Trigonal BaAgPt2Zn2 from first principles

This crystal was built from BaMgPt2Zn2 (P-3m1) by replacing Mg by Ag.

The geometry is from r2SCAN (500 eV cutoff) under symmetry constraints. Values from the hybrid HSE06 follow a separate relaxation.

Computing times, on virtual CPUs of a shared Intel Xeon server
Method | k-points | One run
r2SCAN | 9×9×5 | 73 s on 1 CPU
r2SCAN+SOC | 9×9×5 | 1.7 min on 4 CPUs
HSE06 | 7×7×4 | 60 s on 4 CPUs
One run is the wall time to compute the 6-atom cell from scratch, at fixed geometry with those k-points, plus any analysis of its bands, orbitals and charges, which differs between methods.

The plasma energy is the unscreened one, from the bands' slopes on the Fermi surface, which was sampled on a fine grid of its own, and not on the k-mesh. It is not the plasmon's energy, which is shifted by transitions between bands. Among metals that have been measured, Drude fits to optical data mostly come within 10% of such values for simple and noble metals. They are up to about 40% lower for transition metals and their compounds, and lower still for strongly correlated ones. The mean over directions is a root mean square. Spin-orbit coupling can matter with Pt: in tests on metals with 5d elements, it lowered the plasma energy by 5% typically and 17% at most. The resistivity is only the part that phonons cause in a perfect, ordered crystal, by the Boltzmann equation with harmonic phonons and no thermal expansion. In tests, half of 74 compounds measured 1.1 to 2 times r2SCAN's value, or 1.2 to 2.1 times PBEsol's, in part from their defects. A quarter measured more, carbides often several times as much, and a few about a third less than was computed. Spin-orbit coupling is left out, and can matter with Pt: in tests with Ta, W, Re, Ir and Pt, leaving it out put the resistivity 4 to 36% low. The mean over directions is the inverse of the mean conductivity, and is near a polycrystal's value. HSE06 tends to make a metal's bands too wide and its moments too large, so a GGA is often nearer to measurement.

Trigonal, P-3m1 (No. 164), with a = 4.386 Å, c = 7.488 Å
Ag 1b (0, 0, 1/2)
Zn 2d (2/3, 1/3, 0.339)
Ba 1a (0, 0, 0)
Pt 2d (1/3, 2/3, 0.306)

At 0 K, r2SCAN finds no imaginary vibration in a supercell of 192 atoms.

Property | Method and value
Formation energy (eV/atom) | r2SCAN gives −0.554, HSE06 gives −0.553
Volume per atom (Å³) | r2SCAN gives 20.79, HSE06 gives 21.10
Resistivity from phonons at 300 K (mean over directions), in μΩ cm | r2SCAN gives 11.8
Drude plasma energy (mean over directions), in eV | r2SCAN gives 5.04

It has no band gap in r2SCAN. It has none in HSE06 either.